Relaxed structures: NbVAl

In NbVAl, a fraction x of the V atoms was replaced by W. Every composition used one cell of 12 atoms with 4 of these sites, and the atoms and the lattice relaxed.

NbVAl (Imma), relaxed in N12 (VASP):
{"group": "Imma", "cell": {"a": 4.817, "b": 5.167, "c": 7.307}, "sites": [["Al", "4a", 0, 0, 0], ["Nb", "4e", 0, 0.25, 0.6278], ["V", "4c", 0.25, 0.25, 0.25]]}

Nb4V3WAl4 (P2/m), relaxed in PBEsol (our DFT code):
{"group": "P2/m", "cell": {"a": 4.918, "b": 5.161, "c": 7.331, "beta": 90.66}, "sites": [["Al", "4o", 0.2434, 0.2503, 0.254], ["Nb", "2m", 0.2538, 0, 0.6213], ["Nb", "2n", 0.2536, 0.5, 0.8793], ["V", "1a", 0, 0, 0], ["V", "1f", 0, 0.5, 0.5], ["V", "1h", 0.5, 0.5, 0.5], ["W", "1d", 0.5, 0, 0]]}

Nb4V3WAl4 (P2/m), relaxed in N12 (VASP):
{"group": "P2/m", "cell": {"a": 4.927, "b": 5.159, "c": 7.305, "beta": 90.61}, "sites": [["Al", "4o", 0.2438, 0.25, 0.2538], ["Nb", "2m", 0.2525, 0, 0.6224], ["Nb", "2n", 0.2523, 0.5, 0.8772], ["V", "1a", 0, 0, 0], ["V", "1f", 0, 0.5, 0.5], ["V", "1h", 0.5, 0.5, 0.5], ["W", "1d", 0.5, 0, 0]]}

Nb2VWAl2 (C2/m), relaxed in r2SCAN (our DFT code):
{"group": "C2/m", "cell": {"a": 8.854, "b": 5.174, "c": 5.041, "beta": 123.62}, "sites": [["Al", "4e", 0.25, 0.25, 0], ["Nb", "4i", 0.1218, 0, 0.3703], ["V", "2b", 0, 0.5, 0], ["W", "2d", 0, 0.5, 0.5]]}

Nb2VWAl2 (C2/m), relaxed in PBEsol (our DFT code):
{"group": "C2/m", "cell": {"a": 8.77, "b": 5.169, "c": 4.986, "beta": 123.3}, "sites": [["Al", "4e", 0.25, 0.25, 0], ["Nb", "4i", 0.1214, 0, 0.3708], ["V", "2b", 0, 0.5, 0], ["W", "2d", 0, 0.5, 0.5]]}

Nb2VWAl2 (C2/m), relaxed in N12 (VASP):
{"group": "C2/m", "cell": {"a": 8.76, "b": 5.186, "c": 4.986, "beta": 123.44}, "sites": [["Al", "4e", 0.25, 0.25, 0], ["Nb", "4i", 0.1222, 0, 0.3718], ["V", "2b", 0, 0.5, 0], ["W", "2d", 0, 0.5, 0.5]]}

Nb2VWAl2 (C2/m), relaxed in HSE06 (our DFT code):
{"group": "C2/m", "cell": {"a": 8.853, "b": 5.133, "c": 5.058, "beta": 123.89}, "sites": [["Al", "4e", 0.25, 0.25, 0], ["Nb", "4i", 0.1217, 0, 0.3691], ["V", "2b", 0, 0.5, 0], ["W", "2d", 0, 0.5, 0.5]]}

Nb2VWAl2 (C2/m), relaxed in HSE12s+SOC (our DFT code):
{"group": "C2/m", "cell": {"a": 8.847, "b": 5.126, "c": 5.065, "beta": 124.01}, "sites": [["Al", "4e", 0.25, 0.25, 0], ["Nb", "4i", 0.1227, 0, 0.3704], ["V", "2b", 0, 0.5, 0], ["W", "2d", 0, 0.5, 0.5]]}

Nb4VW3Al4 (P2/m), relaxed in PBEsol (our DFT code):
{"group": "P2/m", "cell": {"a": 5.074, "b": 5.164, "c": 7.339, "beta": 90.67}, "sites": [["Al", "4o", 0.2433, 0.2498, 0.2459], ["Nb", "2m", 0.254, 0, 0.6229], ["Nb", "2n", 0.2531, 0.5, 0.8779], ["V", "1a", 0, 0, 0], ["W", "1d", 0.5, 0, 0], ["W", "1f", 0, 0.5, 0.5], ["W", "1h", 0.5, 0.5, 0.5]]}

Nb4VW3Al4 (P2/m), relaxed in N12 (VASP):
{"group": "P2/m", "cell": {"a": 5.079, "b": 5.16, "c": 7.368, "beta": 90.52}, "sites": [["Al", "4o", 0.2428, 0.253, 0.2433], ["Nb", "2m", 0.251, 0, 0.629], ["Nb", "2n", 0.2508, 0.5, 0.8788], ["V", "1a", 0, 0, 0], ["W", "1d", 0.5, 0, 0], ["W", "1f", 0, 0.5, 0.5], ["W", "1h", 0.5, 0.5, 0.5]]}

NbWAl (Imma), relaxed in N12 (VASP):
{"group": "Imma", "cell": {"a": 5.152, "b": 5.161, "c": 7.407}, "sites": [["Al", "4d", 0.25, 0.25, 0.75], ["Nb", "4e", 0, 0.25, 0.3781], ["W", "4a", 0, 0, 0]]}

NbWAl (Imma), relaxed in HSE06 (our DFT code):
{"group": "Imma", "cell": {"a": 5.127, "b": 5.179, "c": 7.419}, "sites": [["Al", "4d", 0.25, 0.25, 0.75], ["Nb", "4e", 0, 0.25, 0.3786], ["W", "4a", 0, 0, 0]]}

NbWAl (Imma), relaxed in HSE12s+SOC (our DFT code):
{"group": "Imma", "cell": {"a": 5.143, "b": 5.174, "c": 7.396}, "sites": [["Al", "4d", 0.25, 0.25, 0.75], ["Nb", "4e", 0, 0.25, 0.3784], ["W", "4a", 0, 0, 0]]}
